Trigonal Zr3S2Te4 from first principles

The starting structure is a calculated one, made by putting other elements into a structure from the Materials Project or the Crystallography Open Database and relaxing it with the learned potential PET-OMat.

How was it computed?
The geometry is from r2SCAN+D3(BJ) (our DFT code, 500 eV cutoff) under symmetry constraints. Single-point runs followed with v2-sregTM (VASP) and the hybrid HSE12s (our DFT code). Values from rVV10 (our DFT code) follow a separate relaxation.

Computing times, on virtual CPUs of a shared AMD EPYC server
Method | k-points | One run
r2SCAN+D3(BJ) (our DFT code) | 10×10×2 | 89 s on 1 CPU
r2SCAN+D3(BJ) (VASP) | 10×10×2 | not given
rVV10 (our DFT code) | 10×10×2 | 49 s on 1 CPU
v2-sregTM (VASP) | 10×10×2 | not given
r2SCAN+D3(BJ)-ATM (our DFT code) | 10×10×2 | 68 s on 1 CPU
HSE12s (our DFT code) | 10×10×2 | 84 s on 8 CPUs
HSE06+D3(BJ) (our DFT code) | 10×10×2 | 84 s on 8 CPUs
One run is the wall time to compute the 9-atom cell from scratch, at fixed geometry with those k-points, plus any analysis of its bands, orbitals and charges, which differs between methods.

The formation energy's elemental references include the S8 molecule. HSE12s tends to make a metal's bands too wide and its moments too large, so a GGA is often nearer to measurement. v2-sregTM is a simplified and regularised form of Tao and Mo's meta-GGA. HSE12s is a refit of the screened hybrid HSE06, with more exact exchange of half the range. The density of states is a broadened average over interpolated bands, and can be 20% or more from the value at the Fermi level itself.

Where are the atoms?
data_Zr3S2Te4
_symmetry_space_group_name_H-M 'P3m1'
_symmetry_Int_Tables_number 156
_cell_length_a 3.873
_cell_length_b 3.873
_cell_length_c 19.473
_cell_angle_alpha 90
_cell_angle_beta 90
_cell_angle_gamma 120
loop_
_atom_site_label
_atom_site_fract_x
_atom_site_fract_y
_atom_site_fract_z
S1 0.6667 0.3333 0.9427
S2 0.6667 0.3333 0.2665
Zr1 0 0 0.0075
Zr2 0 0 0.688
Zr3 0 0 0.3313
Te1 0.3333 0.6667 0.7817
Te2 0.3333 0.6667 0.4276
Te3 0.3333 0.6667 0.1039
Te4 0.6667 0.3333 0.5945

What does the calculation predict?
Property | Method and value
Formation energy (eV/atom) | r2SCAN+D3(BJ) gives −1.323, rVV10 gives −1.120
Bulk modulus (GPa) | rVV10 gives 31
Density of states within 0.4 eV of E_F (states/eV per atom) | r2SCAN+D3(BJ) gives 0.23, rVV10 gives 0.33, v2-sregTM gives 0.27, HSE12s gives 0.16
Shear modulus (GPa) | rVV10 gives 19

What is known of its stability?
At 0 K, rVV10 finds no imaginary vibration at the zone centre.